Relaxed structures: Cu

Films of Cu with (001) faces were cut to different thicknesses. Each has the bulk's composition, and bare surfaces. The in-plane lattice was held at the bulk's, and all atoms relaxed.

The (001) surface of Cu (Fm-3m), 5.4 Å film, relaxed in PBE (GPAW):
3
Lattice="2.5763 0 0 0 2.5763 0 0 0 16.6188" pbc="T T F"
Cu 1.288 1.288 6.533
Cu 0 0 8.309
Cu 1.288 1.288 10.085

The (001) surface of Cu (Fm-3m), 16.3 Å film, relaxed in PBE (GPAW):
9
Lattice="2.5763 0 0 0 2.5763 0 0 0 27.4753" pbc="T T F"
Cu 1.288 1.288 6.479
Cu 0 0 8.249
Cu 1.288 1.288 10.082
Cu 0 0 11.91
Cu 1.288 1.288 13.738
Cu 0 0 15.566
Cu 1.288 1.288 17.393
Cu 0 0 19.227
Cu 1.288 1.288 20.996

The (001) surface of Cu (Fm-3m), 21.7 Å film, relaxed in PBE (GPAW):
12
Lattice="2.5763 0 0 0 2.5763 0 0 0 32.9036" pbc="T T F"
Cu 1.288 1.288 6.483
Cu 0 0 8.248
Cu 1.288 1.288 10.075
Cu 0 0 11.9
Cu 1.288 1.288 13.721
Cu 0 0 15.543
Cu 1.288 1.288 17.361
Cu 0 0 19.182
Cu 1.288 1.288 21.004
Cu 0 0 22.828
Cu 1.288 1.288 24.655
Cu 0 0 26.421
